LuV4Fe2Si6 (Immm)

The starting structure is that of ZrFe6Ga6 (Immm), with the Fe on one of its sites replaced by V, Ga replaced by Si, and Zr replaced by Lu.

VASP relaxed the atoms and the lattice in PBE, with PBE PAW potentials (Si, V_pv, Fe_pv, Lu_3), a 520 eV cutoff, Gaussian smearing of 0.1 eV and 6×6×6 k-points along the computed cell's own vectors. The spins are collinear and spin–orbit coupling is left out, so no moment has an orbital part. An atom's moment is the part within a sphere round it, so the atoms' moments needn't add up to the cell's. In a test, such moments on V to Ni lay typically 0.2 to 0.4 μB from measured ordered moments. In a test, a search of spin orders like the one below ended with antiparallel spins for three in four known antiferromagnets, and with parallel ones for seven in eight ferromagnets.

Computing times, on virtual CPUs of a shared server
Method | k-points | Work | Runs | Total CPU time
PBE (VASP) | 6×6×6 | 1 cell of 13 atoms, relaxed | 9 | 5.6 h
A total includes any relaxation, mostly from another method's geometry, and further runs for band edges, spin states, other properties or references, whose cells and meshes can differ.

The PBE formation energy is against the pure elements, each relaxed by the same method, and has no fitted corrections. In a test on known compounds, such values lay typically 0.05 eV per atom from measured enthalpies, and over 0.18 in one case of ten. It doesn't show whether the crystal is stable against other compounds.

The crystal is orthorhombic (Immm). Its 13-atom cell in POSCAR format:
LuV4Fe2Si6
1.0
-2.5667 4.0455 4.3493
2.5667 -4.0455 4.3493
2.5667 4.0455 -4.3493
Si V Fe Lu
6 4 2 1
Direct
0.3503 0 0.3503
0.6497 0 0.6497
0.6585 0.6585 0
0.3415 0.3415 0
0.1638 0.6638 0.5
0.8362 0.3362 0.5
0 0 0.5
0 0.5 0
0.5 0 0
0.5 0.5 0.5
0.7476 0.5 0.2476
0.2524 0.5 0.7524
0 0 0

Spin moments in μB, in the same order of atoms:
PBE: 0.00 0.00 0.00 0.00 0.00 0.00 0.00 0.00 0.00 0.00 1.44 −1.44 0.00

Property | Method and value
Net spin moment of the 13-atom cell | PBE gives 0.00 μB
Formation energy | PBE gives −0.459 eV/atom
Volume | PBE gives 13.90 Å³ per atom

In PBE the state given has antiparallel spins that cancel, and no gap or one of under 0.1 eV. Its spins started with sizes of 3 μB on Fe. The crystal was first relaxed from a start with parallel spins, and two other patterns of signs were then tried at that geometry. The lower lay 19 meV per atom of Fe below the first state, so it was relaxed in its turn and is the one given. The first had parallel spins, with a net moment of 3.61 μB for this cell. An order that wasn't tried may lie lower. The relaxation kept the symmetry of the atoms and their starting spins. Any distortions of under 0.02 Å were then averaged out.